Relaxed structures: GaAlAs2

Biaxial strain was applied to GaAlAs2 in the (010) plane. Positive strain is tensile. The atoms and the rest of the lattice relaxed, so that the only stress is the imposed one.

GaAlAs2 (C222), -1.5% biaxial strain in the (010) plane, relaxed in PBE (GPAW):
{"group": "C222", "cell": {"a": 5.663, "b": 17.495, "c": 5.666}, "sites": [["Al", "2a", 0, 0, 0], ["Al", "4h", 0, 0.1666, 0.5], ["As", "4k", 0.25, 0.25, 0.7473], ["As", "8l", 0.2475, 0.0833, 0.25], ["Ga", "2c", 0, 0.5, 0.5], ["Ga", "4g", 0, 0.3333, 0]]}

GaAlAs2 (C222), +1.5% biaxial strain in the (010) plane, relaxed in PBE (GPAW):
{"group": "C222", "cell": {"a": 5.836, "b": 17.024, "c": 5.838}, "sites": [["Al", "2a", 0, 0, 0], ["Al", "4h", 0, 0.1666, 0.5], ["As", "4k", 0.25, 0.25, 0.7476], ["As", "8l", 0.2478, 0.0833, 0.25], ["Ga", "2c", 0, 0.5, 0.5], ["Ga", "4g", 0, 0.3333, 0]]}

GaAlAs2 (C222), +3% biaxial strain in the (010) plane, relaxed in PBE (GPAW):
{"group": "C222", "cell": {"a": 5.922, "b": 16.78, "c": 5.924}, "sites": [["Al", "2a", 0, 0, 0], ["Al", "4h", 0, 0.1666, 0.5], ["As", "4k", 0.25, 0.25, 0.7477], ["As", "8l", 0.2479, 0.0833, 0.25], ["Ga", "2c", 0, 0.5, 0.5], ["Ga", "4g", 0, 0.3333, 0]]}

GaAlAs2 (C222), +3% biaxial strain in the (010) plane, other dimensions held, relaxed in PBE (GPAW):
{"group": "C222", "cell": {"a": 5.922, "b": 17.26, "c": 5.924}, "sites": [["Al", "2a", 0, 0, 0], ["Al", "4h", 0, 0.1666, 0.5], ["As", "4k", 0.25, 0.25, 0.7475], ["As", "8l", 0.2477, 0.0833, 0.2499], ["Ga", "2c", 0, 0.5, 0.5], ["Ga", "4g", 0, 0.3333, 0]]}
